Computed properties of ZrSO (Pnma)

ZrSO was derived from ZrSSe (Pmn21) by replacing Se by O.

Method
r2SCAN+D3(BJ): meta-GGA DFT, gave the structure
HSE06+D3(BJ): hybrid DFT, relaxed for itself
rVV10: plane-wave DFT, relaxed for itself

Computing times, on virtual CPUs of a shared AMD EPYC server
Method | k-points | One run
r2SCAN+D3(BJ) | 8×5×3 | 60 s on 1 CPU
rVV10 | 8×5×3 | 58 s on 1 CPU
r2SCAN+rVV10 | 8×5×3 | 42 s on 1 CPU
HISS | 4×3×2 | 82 s on 2 CPUs
HSE06+D3(BJ) | 4×3×2 | 70 s on 2 CPUs
One run is the wall time to compute the 12-atom cell from scratch, at fixed geometry with those k-points, plus any analysis of its bands, orbitals and charges, which differs between methods. Semilocal runs correct the energies, forces and stresses of HISS and HSE06+D3(BJ) for a coarse k-mesh, and a single run's time leaves them out.

An atom moved by 0.9 Å as the cell relaxed, so its bonds may not be those that it was built with. The cell's proportions changed by 34% as it relaxed. The formation energy's elemental references include the S8 molecule. HSE06+D3(BJ): In tests on layered crystals, this functional made a layer's own lattice about 1% too small, and put the layers about 3% too close. The HSE06+D3(BJ) k-mesh is coarse, which can put its gap about 0.1 eV off.

Properties
Property | Method and value
Band gap (eV) | r2SCAN+D3(BJ) gives 2.43, HSE06+D3(BJ) gives 3.12, rVV10 gives 2.04
Formation energy (eV/atom) | r2SCAN+D3(BJ) gives −2.757, HSE06+D3(BJ) gives −2.691, rVV10 gives −2.600
Volume per atom (Å³) | r2SCAN+D3(BJ) gives 16.31, HSE06+D3(BJ) gives 15.81, rVV10 gives 16.89
Bulk modulus (GPa) | r2SCAN+D3(BJ) gives 115, rVV10 gives 104
Harmonic-mean hole mass (m_e) | r2SCAN+D3(BJ) gives 0.80, HSE06+D3(BJ) gives 0.74, rVV10 gives 0.83

In r2SCAN+D3(BJ) the gap is nearly direct; the valence edge is mainly S p; the conduction edge is mainly Zr d.

Experiment
A sample of this composition has been made, with a cell that fits P213 (Singh et al., 2025).

Stability
At 0 K, rVV10 finds no imaginary vibration at the zone centre.

Structure
{"space_group": "Pnma (No. 62)", "abc_angstrom": [6.094, 3.637, 8.83], "angles": [90, 90, 90], "sites": [["S", "4c", 0.1172, 0.25, 0.6403], ["O", "4c", 0.4429, 0.25, 0.4037], ["Zr", "4c", 0.2067, 0.25, 0.9406]]}